Relaxed structures: PtI3

In PtI3, a fraction x of the I atoms was replaced by Br. Every composition used one cell of 16 atoms with 12 of these sites, and the atoms and the lattice relaxed.

PtI3 (C2/c), relaxed in r2SCAN (VASP):
{"group": "C2/c", "cell": {"a": 6.979, "b": 12.234, "c": 13.453, "beta": 101.48}, "sites": [["I", "8f", 0.0968, 0.2459, 0.1204], ["I", "8f", 0.1295, 0.4391, 0.6405], ["I", "8f", 0.154, 0.1022, 0.6232], ["Pt", "4d", 0.25, 0.25, 0.5], ["Pt", "4e", 0, 0.4033, 0.25]]}

PtI3 (C2/c), relaxed in PBEsol (GPAW):
{"group": "C2/c", "cell": {"a": 6.637, "b": 11.905, "c": 13.3, "beta": 100.31}, "sites": [["I", "8f", 0.1105, 0.2463, 0.121], ["I", "8f", 0.1337, 0.4312, 0.6372], ["I", "8f", 0.1419, 0.097, 0.6233], ["Pt", "4d", 0.25, 0.25, 0.5], ["Pt", "4e", 0, 0.4063, 0.25]]}

PtI2Br (C2/c), relaxed in PBEsol (GPAW):
{"group": "C2/c", "cell": {"a": 6.603, "b": 11.655, "c": 13.029, "beta": 100.49}, "sites": [["Br", "8f", 0.1676, 0.1073, 0.6255], ["I", "8f", 0.1173, 0.2339, 0.119], ["I", "8f", 0.1411, 0.4387, 0.6371], ["Pt", "4d", 0.25, 0.25, 0.5], ["Pt", "4e", 0, 0.3959, 0.25]]}

Pt4I3Br9 (P1), relaxed in r2SCAN (VASP):
16
Lattice="3.3331 -5.738 -0.0133 3.3351 5.7387 -0.0084 -2.5944 0.005 12.4847" pbc="T T T"
Pt 1.686 2.865 0.03
Br 0.702 1.12 1.51
Br 3.638 2.822 1.521
Br 3.756 -0.763 1.707
Pt 2.687 1.01 3.077
Br 1.608 -0.74 4.454
I 4.767 1.043 4.667
Br 1.766 2.827 4.675
Pt 3.689 2.855 6.217
Br 2.272 -2.831 7.77
I -0.736 -1.07 7.76
Br 2.43 0.754 7.98
Pt 1.37 -1.006 9.373
Br 0.304 0.77 10.745
Br 0.477 -2.823 10.99
I 3.473 -1.05 10.989

Pt4I3Br9 (P1), relaxed in PBEsol (GPAW):
16
Lattice="3.2203 -5.6144 0.0049 3.2227 5.6153 0.0192 -2.4216 0.015 12.3701" pbc="T T T"
Pt 1.629 2.796 0.044
Br 0.65 1.04 1.499
Br 3.572 2.747 1.533
Br 3.672 -0.826 1.698
Pt 2.606 0.95 3.075
Br 1.534 -0.805 4.465
I 4.678 0.951 4.674
Br 1.687 2.752 4.663
Pt 3.608 2.802 6.194
Br 2.301 -2.742 7.712
I -0.698 -0.965 7.684
Br 2.446 0.832 7.907
Pt 1.392 -0.938 9.306
Br 0.331 0.84 10.689
Br 0.491 -2.741 10.906
I 3.483 -0.958 10.929

PtBr3 (C2/c), relaxed in PBEsol (GPAW):
{"group": "C2/c", "cell": {"a": 6.33, "b": 11.09, "c": 12.364, "beta": 100.86}, "sites": [["Br", "8f", 0.1049, 0.2477, 0.1208], ["Br", "8f", 0.1289, 0.4312, 0.6373], ["Br", "8f", 0.149, 0.0951, 0.6224], ["Pt", "4d", 0.25, 0.25, 0.5], ["Pt", "4e", 0, 0.4093, 0.25]]}
